Crystal record: Sr3CaS4 (Pm-3m)

This crystal was modelled from CaS (Fm-3m) by replacing 75% of the Ca by Sr in an ordered pattern.

The geometry is from PBEsol (VASP, 450 eV cutoff) under symmetry constraints. Values from the machine-learned potential PET-OMAD-S follow a separate relaxation.

Computing times, on virtual CPUs of a shared server
Method | k-points | Work | Runs | Total CPU time
PBEsol (VASP) | 5×5×5 | 5 cells of 8 atoms, relaxed, some with phonons, elastic constants, permittivity and thermal expansion | 128 | 12 h
PET-OMAD-S | n/a | 5 cells of 8 atoms, relaxed, with phonons, elastic constants and thermal expansion | 133 | 0.9 min
This crystal was computed as one of a series. A total includes any relaxation, mostly from another method's geometry, and further runs for band edges, spin states, other properties or references, whose cells and meshes can differ.

The formation energy's elemental references include the S8 molecule. The thermal expansion is from quasi-harmonic theory to first order, for the perfect crystal. Against 85 measured crystals, PBEsol's mean coefficient was typically 8% off in insulators and 12% in metals, mostly too low, and one time in ten a quarter off or more. The phonons were computed in supercells, with k-meshes of their own. The learned potential's expansion is only a rough guide: typically 10% off PBEsol's, and at times a third or more.

The crystal is cubic (Pm-3m). Its primitive cell in extended XYZ format, in Å:
8
Lattice="0 0 5.9026 0 -5.9026 0 5.9026 0 0" pbc="T T T"
S 2.951 -2.951 2.951
S 0 0 2.951
S 0 -2.951 0
S 2.951 0 0
Sr 0 0 0
Sr 2.951 -2.951 0
Sr 2.951 0 2.951
Ca 0 -2.951 2.951

Property | PBEsol | PET-OMAD-S
Band gap (eV) | 2.25 | n/a
Formation energy (eV/atom) | −2.173 | −2.192
Volume per atom (Å³) | 25.71 | 25.62
Mean linear thermal expansion coefficient at 300 K (10⁻⁶/K) | 13.9 | 14.7

In PBEsol the gap is direct in this ordered cell; the valence edge is mainly S p; the conduction edge is mainly Sr d and Ca d.

At 0 K, PBEsol finds no imaginary vibration at the zone centre. Its PBEsol energy of mixing from CaS and SrS in the Fm-3m structure is +21 meV/atom.